Relaxed structures: BaPbTi2O6

Biaxial strain was applied to BaPbTi2O6 in the (001) plane. Positive strain is tensile. The atoms and the rest of the lattice relaxed, so that the only stress is the imposed one.

BaPbTi2O6 (P4/mmm), -0.75% biaxial strain in the (001) plane, relaxed in PBEsol (Quantum ESPRESSO):
{"group": "P4/mmm", "cell": {"a": 3.922, "c": 7.936}, "sites": [["Ba", "1b", 0, 0, 0.5], ["O", "1c", 0.5, 0.5, 0], ["O", "1d", 0.5, 0.5, 0.5], ["O", "4i", 0, 0.5, 0.2463], ["Pb", "1a", 0, 0, 0], ["Ti", "2h", 0.5, 0.5, 0.2465]]}

BaPbTi2O6 (P4/mmm), -1.5% biaxial strain in the (001) plane, relaxed in PBEsol (Quantum ESPRESSO):
{"group": "P4/mmm", "cell": {"a": 3.892, "c": 7.983}, "sites": [["Ba", "1b", 0, 0, 0.5], ["O", "1c", 0.5, 0.5, 0], ["O", "1d", 0.5, 0.5, 0.5], ["O", "4i", 0, 0.5, 0.2465], ["Pb", "1a", 0, 0, 0], ["Ti", "2h", 0.5, 0.5, 0.2466]]}

BaPbTi2O6 (P4/mmm), -2.25% biaxial strain in the (001) plane, relaxed in PBEsol (Quantum ESPRESSO):
{"group": "P4/mmm", "cell": {"a": 3.862, "c": 8.033}, "sites": [["Ba", "1b", 0, 0, 0.5], ["O", "1c", 0.5, 0.5, 0], ["O", "1d", 0.5, 0.5, 0.5], ["O", "4i", 0, 0.5, 0.2467], ["Pb", "1a", 0, 0, 0], ["Ti", "2h", 0.5, 0.5, 0.2466]]}

BaPbTi2O6 (P4/mmm), -2.25% biaxial strain in the (001) plane, other dimensions held, relaxed in PBEsol (Quantum ESPRESSO):
{"group": "P4/mmm", "cell": {"a": 3.862, "c": 7.89}, "sites": [["Ba", "1b", 0, 0, 0.5], ["O", "1c", 0.5, 0.5, 0], ["O", "1d", 0.5, 0.5, 0.5], ["O", "4i", 0, 0.5, 0.2465], ["Pb", "1a", 0, 0, 0], ["Ti", "2h", 0.5, 0.5, 0.2468]]}
